Relaxed structures: C16H4Cl4N4

Hydrostatic pressure was applied to C16H4Cl4N4. The atoms and the lattice relaxed at each pressure.

C16H4Cl4N4 (P-1), relaxed in HSE06+D3 (VASP):
{"group": "P-1", "cell": {"a": 5.845, "b": 6.168, "c": 10.656, "alpha": 83.53, "beta": 75.66, "gamma": 83.78}, "sites": [["C", "2i", 0.2533, 0.9663, 0.3391], ["C", "2i", 0.2931, 0.9524, 0.8083], ["C", "2i", 0.3602, 0.8456, 0.2364], ["C", "2i", 0.3695, 0.1306, 0.3717], ["C", "2i", 0.3792, 0.391, 0.4963], ["C", "2i", 0.3866, 0.5665, 0.5802], ["C", "2i", 0.3978, 0.8271, 0.7042], ["C", "2i", 0.4102, 0.114, 0.838], ["Cl", "2i", 0.2106, 0.6469, 0.2012], ["Cl", "2i", 0.2788, 0.2657, 0.9648], ["H", "2i", 0.0784, 0.9315, 0.3964], ["H", "2i", 0.1178, 0.9191, 0.8652], ["N", "2i", 0.2539, 0.2441, 0.477], ["N", "2i", 0.2702, 0.6687, 0.6786]]}

C16H4Cl4N4 (P-1), relaxed in rVV10 (our DFT code):
{"group": "P-1", "cell": {"a": 5.719, "b": 6.118, "c": 10.383, "alpha": 81.85, "beta": 76.25, "gamma": 81.9}, "sites": [["C", "2i", 0.248, 0.9651, 0.3381], ["C", "2i", 0.2872, 0.958, 0.8144], ["C", "2i", 0.3586, 0.8411, 0.2339], ["C", "2i", 0.3666, 0.1298, 0.3699], ["C", "2i", 0.3765, 0.3921, 0.4968], ["C", "2i", 0.3839, 0.5672, 0.5822], ["C", "2i", 0.3947, 0.8297, 0.7087], ["C", "2i", 0.4068, 0.1211, 0.8427], ["Cl", "2i", 0.2031, 0.6395, 0.2003], ["Cl", "2i", 0.2702, 0.2802, 0.9717], ["H", "2i", 0.0695, 0.931, 0.3972], ["H", "2i", 0.1084, 0.9257, 0.8734], ["N", "2i", 0.2476, 0.2451, 0.4778], ["N", "2i", 0.2637, 0.6709, 0.6835]]}

C16H4Cl4N4 (P-1), relaxed in r2SCAN+D3(BJ)-ATM (our DFT code):
{"group": "P-1", "cell": {"a": 5.783, "b": 6.103, "c": 10.51, "alpha": 82.16, "beta": 76.39, "gamma": 82.07}, "sites": [["C", "2i", 0.2517, 0.9663, 0.34], ["C", "2i", 0.2917, 0.9567, 0.8089], ["C", "2i", 0.3597, 0.8435, 0.2371], ["C", "2i", 0.3686, 0.1301, 0.3721], ["C", "2i", 0.3784, 0.3919, 0.4966], ["C", "2i", 0.3859, 0.5677, 0.5806], ["C", "2i", 0.3969, 0.8296, 0.7046], ["C", "2i", 0.4097, 0.1184, 0.8379], ["Cl", "2i", 0.2077, 0.6444, 0.2021], ["Cl", "2i", 0.2773, 0.2729, 0.966], ["H", "2i", 0.076, 0.9333, 0.3975], ["H", "2i", 0.1161, 0.9247, 0.8666], ["N", "2i", 0.2519, 0.2454, 0.4777], ["N", "2i", 0.2683, 0.6716, 0.6796]]}

C16H4Cl4N4 (P-1), at 2 GPa, relaxed in HSE06+D3 (VASP):
{"group": "P-1", "cell": {"a": 5.625, "b": 6.123, "c": 9.853, "alpha": 81.14, "beta": 76.27, "gamma": 81.93}, "sites": [["C", "2i", 0.2459, 0.9684, 0.3358], ["C", "2i", 0.2824, 0.9614, 0.8202], ["C", "2i", 0.3586, 0.8418, 0.2305], ["C", "2i", 0.3657, 0.1322, 0.3677], ["C", "2i", 0.3745, 0.3935, 0.4968], ["C", "2i", 0.3817, 0.5691, 0.5842], ["C", "2i", 0.3926, 0.8306, 0.7128], ["C", "2i", 0.4022, 0.1244, 0.8479], ["Cl", "2i", 0.204, 0.6445, 0.1965], ["Cl", "2i", 0.2652, 0.2871, 0.9759], ["H", "2i", 0.0644, 0.9362, 0.3964], ["H", "2i", 0.1005, 0.9308, 0.8803], ["N", "2i", 0.2447, 0.2489, 0.4775], ["N", "2i", 0.2603, 0.674, 0.6874]]}

C16H4Cl4N4 (P-1), at 2 GPa, relaxed in rVV10 (our DFT code):
{"group": "P-1", "cell": {"a": 5.581, "b": 6.111, "c": 9.725, "alpha": 79.81, "beta": 76.55, "gamma": 80.88}, "sites": [["C", "2i", 0.2413, 0.9696, 0.3355], ["C", "2i", 0.2799, 0.9635, 0.8236], ["C", "2i", 0.356, 0.841, 0.2297], ["C", "2i", 0.3632, 0.1327, 0.3668], ["C", "2i", 0.3728, 0.3945, 0.4973], ["C", "2i", 0.3801, 0.5692, 0.5853], ["C", "2i", 0.3911, 0.8313, 0.7155], ["C", "2i", 0.402, 0.1273, 0.85], ["Cl", "2i", 0.1962, 0.6414, 0.1974], ["Cl", "2i", 0.2622, 0.2954, 0.9791], ["H", "2i", 0.0576, 0.9379, 0.3971], ["H", "2i", 0.0959, 0.9339, 0.8851], ["N", "2i", 0.2401, 0.25, 0.4784], ["N", "2i", 0.256, 0.6747, 0.6903]]}

C16H4Cl4N4 (P-1), at 2 GPa, relaxed in r2SCAN+D3(BJ) (our DFT code):
{"group": "P-1", "cell": {"a": 5.57, "b": 6.126, "c": 9.65, "alpha": 80.11, "beta": 76.76, "gamma": 80.82}, "sites": [["C", "2i", 0.2432, 0.9707, 0.3366], ["C", "2i", 0.2802, 0.9647, 0.822], ["C", "2i", 0.3576, 0.842, 0.2309], ["C", "2i", 0.3642, 0.1332, 0.3678], ["C", "2i", 0.3734, 0.3948, 0.4974], ["C", "2i", 0.3805, 0.5702, 0.585], ["C", "2i", 0.3912, 0.8322, 0.7141], ["C", "2i", 0.4015, 0.1272, 0.8486], ["Cl", "2i", 0.2005, 0.6444, 0.1978], ["Cl", "2i", 0.2633, 0.2933, 0.9779], ["H", "2i", 0.0602, 0.9407, 0.3974], ["H", "2i", 0.0971, 0.9364, 0.8831], ["N", "2i", 0.2418, 0.2512, 0.4787], ["N", "2i", 0.2573, 0.6766, 0.6893]]}

C16H4Cl4N4 (P-1), at 2 GPa, relaxed in r2SCAN+D3(BJ)-ATM (our DFT code):
{"group": "P-1", "cell": {"a": 5.589, "b": 6.123, "c": 9.686, "alpha": 80.18, "beta": 76.73, "gamma": 80.93}, "sites": [["C", "2i", 0.2438, 0.9706, 0.3367], ["C", "2i", 0.2809, 0.9645, 0.8211], ["C", "2i", 0.3578, 0.8421, 0.2312], ["C", "2i", 0.3645, 0.1331, 0.3681], ["C", "2i", 0.3738, 0.3947, 0.4973], ["C", "2i", 0.3809, 0.5702, 0.5847], ["C", "2i", 0.3916, 0.8322, 0.7135], ["C", "2i", 0.402, 0.1269, 0.848], ["Cl", "2i", 0.2009, 0.6447, 0.1978], ["Cl", "2i", 0.2642, 0.2923, 0.9773], ["H", "2i", 0.0612, 0.9406, 0.3972], ["H", "2i", 0.0983, 0.9361, 0.882], ["N", "2i", 0.2425, 0.251, 0.4786], ["N", "2i", 0.258, 0.6765, 0.6886]]}

C16H4Cl4N4 (P-1), at 4 GPa, relaxed in HSE06+D3 (VASP):
{"group": "P-1", "cell": {"a": 5.495, "b": 6.1, "c": 9.472, "alpha": 79.86, "beta": 76.67, "gamma": 80.94}, "sites": [["C", "2i", 0.2411, 0.9695, 0.3351], ["C", "2i", 0.2775, 0.965, 0.8261], ["C", "2i", 0.3567, 0.8402, 0.2286], ["C", "2i", 0.3632, 0.133, 0.3661], ["C", "2i", 0.3719, 0.3946, 0.4974], ["C", "2i", 0.3789, 0.5702, 0.5863], ["C", "2i", 0.3901, 0.832, 0.7171], ["C", "2i", 0.3992, 0.1289, 0.8523], ["Cl", "2i", 0.1993, 0.6431, 0.1959], ["Cl", "2i", 0.2607, 0.2966, 0.9807], ["H", "2i", 0.0561, 0.9381, 0.3975], ["H", "2i", 0.092, 0.9354, 0.8881], ["N", "2i", 0.2394, 0.2509, 0.4784], ["N", "2i", 0.2548, 0.6762, 0.6919]]}

C16H4Cl4N4 (P-1), at 4 GPa, relaxed in rVV10 (our DFT code):
{"group": "P-1", "cell": {"a": 5.475, "b": 6.106, "c": 9.401, "alpha": 78.81, "beta": 76.74, "gamma": 80.21}, "sites": [["C", "2i", 0.2375, 0.9712, 0.3349], ["C", "2i", 0.2752, 0.9658, 0.8289], ["C", "2i", 0.3547, 0.8405, 0.228], ["C", "2i", 0.3614, 0.1338, 0.3655], ["C", "2i", 0.3706, 0.3954, 0.4979], ["C", "2i", 0.3774, 0.5701, 0.587], ["C", "2i", 0.3885, 0.832, 0.7192], ["C", "2i", 0.3991, 0.1301, 0.854], ["Cl", "2i", 0.1925, 0.6413, 0.197], ["Cl", "2i", 0.2584, 0.3023, 0.9835], ["H", "2i", 0.0508, 0.94, 0.3981], ["H", "2i", 0.088, 0.9369, 0.8921], ["N", "2i", 0.2356, 0.2518, 0.4793], ["N", "2i", 0.2507, 0.6763, 0.6944]]}

C16H4Cl4N4 (P-1), at 4 GPa, relaxed in r2SCAN+D3(BJ) (our DFT code):
{"group": "P-1", "cell": {"a": 5.458, "b": 6.112, "c": 9.316, "alpha": 79.04, "beta": 76.92, "gamma": 80.18}, "sites": [["C", "2i", 0.2389, 0.972, 0.3357], ["C", "2i", 0.2751, 0.967, 0.8277], ["C", "2i", 0.356, 0.8412, 0.2289], ["C", "2i", 0.3621, 0.1342, 0.3663], ["C", "2i", 0.371, 0.3956, 0.498], ["C", "2i", 0.3777, 0.571, 0.5869], ["C", "2i", 0.3885, 0.8328, 0.7182], ["C", "2i", 0.3983, 0.1302, 0.853], ["Cl", "2i", 0.1962, 0.6437, 0.1971], ["Cl", "2i", 0.259, 0.3005, 0.9827], ["H", "2i", 0.0525, 0.9423, 0.3982], ["H", "2i", 0.0884, 0.9394, 0.8904], ["N", "2i", 0.2369, 0.2528, 0.4795], ["N", "2i", 0.2518, 0.678, 0.6935]]}

C16H4Cl4N4 (P-1), at 4 GPa, relaxed in r2SCAN+D3(BJ)-ATM (our DFT code):
{"group": "P-1", "cell": {"a": 5.469, "b": 6.111, "c": 9.347, "alpha": 79.13, "beta": 76.92, "gamma": 80.23}, "sites": [["C", "2i", 0.2395, 0.9717, 0.3358], ["C", "2i", 0.2758, 0.9667, 0.8271], ["C", "2i", 0.3562, 0.8413, 0.2291], ["C", "2i", 0.3624, 0.134, 0.3665], ["C", "2i", 0.3713, 0.3956, 0.498], ["C", "2i", 0.3781, 0.5709, 0.5867], ["C", "2i", 0.3889, 0.8327, 0.7178], ["C", "2i", 0.3988, 0.1299, 0.8526], ["Cl", "2i", 0.1966, 0.6439, 0.1971], ["Cl", "2i", 0.2597, 0.2997, 0.9823], ["H", "2i", 0.0535, 0.942, 0.3982], ["H", "2i", 0.0895, 0.939, 0.8897], ["N", "2i", 0.2375, 0.2526, 0.4795], ["N", "2i", 0.2524, 0.678, 0.693]]}

C16H4Cl4N4 (P-1), at 6 GPa, relaxed in HSE06+D3 (VASP):
{"group": "P-1", "cell": {"a": 5.403, "b": 6.076, "c": 9.23, "alpha": 78.92, "beta": 76.9, "gamma": 80.28}, "sites": [["C", "2i", 0.238, 0.9699, 0.3348], ["C", "2i", 0.2737, 0.9671, 0.83], ["C", "2i", 0.3555, 0.8391, 0.2274], ["C", "2i", 0.3617, 0.1333, 0.3652], ["C", "2i", 0.3702, 0.3951, 0.4979], ["C", "2i", 0.3768, 0.5708, 0.5876], ["C", "2i", 0.388, 0.8327, 0.7199], ["C", "2i", 0.397, 0.1315, 0.8553], ["Cl", "2i", 0.1961, 0.6421, 0.1955], ["Cl", "2i", 0.258, 0.3022, 0.984], ["H", "2i", 0.0505, 0.9385, 0.3985], ["H", "2i", 0.0856, 0.9377, 0.8933], ["N", "2i", 0.2359, 0.2518, 0.4791], ["N", "2i", 0.2506, 0.6774, 0.6949]]}

C16H4Cl4N4 (P-1), at 6 GPa, relaxed in rVV10 (our DFT code):
{"group": "P-1", "cell": {"a": 5.391, "b": 6.093, "c": 9.196, "alpha": 78.09, "beta": 76.94, "gamma": 79.73}, "sites": [["C", "2i", 0.235, 0.9715, 0.3348], ["C", "2i", 0.2718, 0.9671, 0.8324], ["C", "2i", 0.3539, 0.8397, 0.2272], ["C", "2i", 0.3604, 0.134, 0.3649], ["C", "2i", 0.3692, 0.3957, 0.4985], ["C", "2i", 0.3754, 0.5705, 0.5882], ["C", "2i", 0.3864, 0.8324, 0.7216], ["C", "2i", 0.3969, 0.1319, 0.8565], ["Cl", "2i", 0.1899, 0.6404, 0.1973], ["Cl", "2i", 0.2564, 0.3065, 0.9863], ["H", "2i", 0.0462, 0.9402, 0.3992], ["H", "2i", 0.0823, 0.9382, 0.8967], ["N", "2i", 0.2326, 0.2522, 0.4802], ["N", "2i", 0.2467, 0.6769, 0.697]]}

C16H4Cl4N4 (P-1), at 6 GPa, relaxed in r2SCAN+D3(BJ) (our DFT code):
{"group": "P-1", "cell": {"a": 5.376, "b": 6.087, "c": 9.118, "alpha": 78.22, "beta": 77.03, "gamma": 79.7}, "sites": [["C", "2i", 0.2361, 0.9722, 0.3354], ["C", "2i", 0.2716, 0.9681, 0.8313], ["C", "2i", 0.3549, 0.8404, 0.2278], ["C", "2i", 0.3609, 0.1344, 0.3656], ["C", "2i", 0.3693, 0.3959, 0.4985], ["C", "2i", 0.3756, 0.5713, 0.588], ["C", "2i", 0.3865, 0.8331, 0.7208], ["C", "2i", 0.3962, 0.132, 0.8558], ["Cl", "2i", 0.1933, 0.6429, 0.1968], ["Cl", "2i", 0.2567, 0.3049, 0.9856], ["H", "2i", 0.0474, 0.9422, 0.3991], ["H", "2i", 0.0824, 0.9404, 0.8951], ["N", "2i", 0.2337, 0.2532, 0.4802], ["N", "2i", 0.2477, 0.6786, 0.6962]]}

C16H4Cl4N4 (P-1), at 6 GPa, relaxed in r2SCAN+D3(BJ)-ATM (our DFT code):
{"group": "P-1", "cell": {"a": 5.382, "b": 6.096, "c": 9.131, "alpha": 78.37, "beta": 77.07, "gamma": 79.78}, "sites": [["C", "2i", 0.2364, 0.9722, 0.3355], ["C", "2i", 0.272, 0.9681, 0.8309], ["C", "2i", 0.3551, 0.8405, 0.228], ["C", "2i", 0.361, 0.1344, 0.3657], ["C", "2i", 0.3696, 0.3959, 0.4984], ["C", "2i", 0.3759, 0.5713, 0.5879], ["C", "2i", 0.3867, 0.8331, 0.7205], ["C", "2i", 0.3964, 0.1318, 0.8555], ["Cl", "2i", 0.1937, 0.6429, 0.197], ["Cl", "2i", 0.257, 0.3043, 0.9854], ["H", "2i", 0.048, 0.9422, 0.3991], ["H", "2i", 0.083, 0.9404, 0.8946], ["N", "2i", 0.234, 0.2532, 0.4802], ["N", "2i", 0.2481, 0.6786, 0.6959]]}
